Orthorhombic Mg3RhGa2 from first principles

The starting structure is a calculated one from the Alexandria database (agm005676145).

The geometry is from r2SCAN (our DFT code, 500 eV cutoff) under symmetry constraints. Single-point runs followed with the hybrid HSE06 (our DFT code). Values from PBEsol (our DFT code) and the machine-learned potential PET-MAD-S 1.6 follow a separate relaxation.

Computing times, on virtual CPUs of a shared AMD EPYC server
Method | k-points | One run
r2SCAN (our DFT code) | 11×11×11 | 2.2 min on 1 CPU
r2SCAN (VASP) | 11×11×11 | not given
PBEsol (our DFT code) | 11×11×11 | 75 s on 1 CPU
r2SCAN+SOC (our DFT code) | 11×11×11 | 2.1 min on 2 CPUs
HSE06 (our DFT code) | 10×10×10 | 1.9 min on 12 CPUs
HISS (our DFT code) | 10×10×10 | 1.7 min on 12 CPUs
PET-MAD-S 1.6 | n/a | under 1 s on 1 CPU
PBEsol+DMFT (w2dynamics) | 10×10×10 | not given
One run is the wall time to compute the 6-atom cell from scratch, at fixed geometry with those k-points, plus any analysis of its bands, orbitals and charges, which differs between methods. DMFT's k-points and times are for primitive cells, which can have fewer atoms, and one run covers its bands and all the iterations of its loop.

HSE06 tends to make a metal's bands too wide and its moments too large, so a GGA is often nearer to measurement. The density of states is a broadened average over interpolated bands, and can be 20% or more from the value at the Fermi level itself.

The crystal is orthorhombic (Immm). Its primitive cell in fractional coordinates:
a, b, c = 3.265, 4.369, 7.988 Å; α, β, γ = 105.87°, 101.79°, 90°
Mg 0 0 0
Mg 0.3139 0.8139 0.6278
Mg 0.6861 0.1861 0.3722
Ga 0.1282 0.6282 0.2564
Ga 0.8718 0.3718 0.7436
Rh 0.5 0.5 0

At 0 K, PBEsol finds no imaginary vibration at the zone centre, though PET-MAD-S 1.6 finds it unstable, with imaginary vibration in a supercell of 48 atoms (down to 49i cm⁻¹).

Property | Method and value
Formation energy (eV/atom) | r2SCAN gives −0.357, PBEsol gives −0.337, PET-MAD-S 1.6 gives −0.362
Volume per atom (Å³) | r2SCAN gives 17.85, PBEsol gives 17.75, PET-MAD-S 1.6 gives 17.82
Bulk modulus (GPa) | PBEsol gives 71, PET-MAD-S 1.6 gives 67
Density of states at E_F (states/eV per atom) | r2SCAN gives 0.43, HSE06 gives 0.35, PBEsol gives 0.46
Shear modulus (GPa) | PBEsol gives 25, PET-MAD-S 1.6 gives 34
Debye temperature from elasticity (K) | PBEsol gives 291, PET-MAD-S 1.6 gives 334
Highest phonon at Γ (cm⁻¹) | PBEsol gives 300, PET-MAD-S 1.6 gives 301

It has no band gap in r2SCAN, and the states at the Fermi level are mainly Ga p and Rh d. It has none in HSE06 or HISS either. Dynamical mean-field theory (PBEsol+DMFT in w2dynamics; U = 4.5 eV and J = 0.67 eV on Rh d) describes the paramagnet at 600 K. Such results depend on U and J. The paramagnet is a Fermi liquid. It has a mass enhancement of 1.0 and no large unscreened d moment.